W5Co2Pt2Ni (P4mm)

W5Co2Pt2Ni was modelled from Fe5Co2Pt2Ni (P4mm; itself made from CoFe by substitution) by replacing Fe by W.

Method
VASP relaxed the cell in PBEsol, with PBE PAW potentials (Co, Ni, W_sv, Pt), a 500 eV cutoff, Gaussian smearing of 0.1 eV. A copy was also relaxed with the machine-learned potential PET-OMat-S.

Computing times, on virtual CPUs of a shared Intel Xeon server
Method | k-points | One run
PBEsol (VASP) | 12×12×2 | not given
r2SCAN (VASP) | 12×12×2 | not given
PET-OMat-S | n/a | under 1 s on 1 CPU
PBEsol+DMFT (w2dynamics) | 14×14×2 | 14 min on 16 CPUs
One run is the wall time to compute the 10-atom cell from scratch, at fixed geometry with those k-points, plus any analysis of its bands, orbitals and charges, which differs between methods. DMFT's k-points and times are for primitive cells, which can have fewer atoms, and one run covers its bands and all the iterations of its loop.

The density of states is a broadened average over interpolated bands, and can be 20% or more from the value at the Fermi level itself. The spins were started parallel, and another order may lie lower.

Structure
data_W5Co2Pt2Ni
_symmetry_space_group_name_H-M 'P4mm'
_symmetry_Int_Tables_number 99
_cell_length_a 2.68
_cell_length_b 2.68
_cell_length_c 19.106
_cell_angle_alpha 90
_cell_angle_beta 90
_cell_angle_gamma 90
loop_
_atom_site_label
_atom_site_fract_x
_atom_site_fract_y
_atom_site_fract_z
W1 0 0 0.9929
W2 0 0 0.1827
W3 0 0 0.4005
W4 0 0 0.6185
W5 0 0 0.8054
Co1 0.5 0.5 0.7096
Co2 0.5 0.5 0.8998
Ni1 0.5 0.5 0.0898
Pt1 0.5 0.5 0.2924
Pt2 0.5 0.5 0.5083

Stability
At 0 K, PET-OMat-S finds no imaginary vibration at the zone centre.

Properties
Property | PBEsol | PET-OMat-S
Formation energy (eV/atom) | −0.068 | −0.037
Spin moment per atom (μB) | 0.03 | n/a
Volume per atom (Å³) | 13.73 | 14.19
Bulk modulus (GPa) | n/a | 269
Density of states at E_F (states/eV per atom) | 0.71 | n/a

It has no band gap in PBEsol, and the states at the Fermi level are mainly W d and Co d. r2SCAN-L in the program VASP has no result, as it failed a test of convergence. The force field EAM has no result, as it relaxes the crystal to another structure. Dynamical mean-field theory (PBEsol+DMFT in w2dynamics; U = 7.3 eV and J = 0.88 eV on Co d; U = 8.5 eV and J = 0.93 eV on Ni d) describes the paramagnet at 600 K. Such results depend on U and J. The paramagnet is a Fermi liquid. It has a mass enhancement of 1.3 and no large unscreened d moment.